Computed properties of Cd3Zn2HgO6 (C2/m)

This crystal was built from CdHgO2 (R-3m) by replacing 66.7% of the Hg by Zn in an ordered pattern.

We optimised the atoms and lattice with plane-wave r2SCAN in VASP, keeping the symmetry. We then ran the hybrid HSE06 (VASP) on the result. For comparison we relaxed it with PBEsol (VASP).

Computing times, on virtual CPUs of a shared AMD EPYC server
Method | k-points | One run
r2SCAN (VASP) | 5×5×4 | not given
r2SCAN (GPAW) | 5×5×4 | 17 min on 8 CPUs
PBEsol (VASP) | 5×5×4 | not given
TM (VASP) | 5×5×4 | not given
M06-SX (VASP) | 3×3×2 | not given
HSE06 (VASP) | 3×3×2 | not given
One run is the wall time to compute the 12-atom cell from scratch, at fixed geometry with those k-points, plus any analysis of its bands, orbitals and charges, which differs between methods.

An atom moved by 0.9 Å as the cell relaxed, so its bonds may not be those that it was built with. The cell's proportions changed by 98% as it relaxed. A machine-learned potential finds that this structure, once disturbed, distorts and gains at least 24 meV per atom. Spin-orbit coupling is left out of the properties listed below, though the crystal holds Hg.

{"space_group": "C2/m (No. 12)", "abc_angstrom": [5.678, 9.778, 5.66], "angles": [90, 110.32, 90], "sites": [["O", "8j", 0.2545, 0.1802, 0.2293], ["O", "4i", 0.7177, 0, 0.2409], ["Cd", "4h", 0, 0.1635, 0.5], ["Cd", "2d", 0, 0.5, 0.5], ["Zn", "4g", 0, 0.3312, 0], ["Hg", "2a", 0, 0, 0]]}

Zn has 6 O at 2.16 to 2.22 Å; Cd has 6 O at 2.22 to 2.45 Å; Hg has 6 O at 2.36 to 2.44 Å.

At 0 K, PBEsol finds it unstable against strain.

Property | Method and value
Band gap (eV) | r2SCAN gives 0.00, HSE06 gives 0.45, PBEsol gives 0.00
Formation energy (eV/atom) | r2SCAN gives −1.134, PBEsol gives −0.989
Volume per atom (Å³) | r2SCAN gives 12.28, PBEsol gives 12.15

It has no band gap in r2SCAN.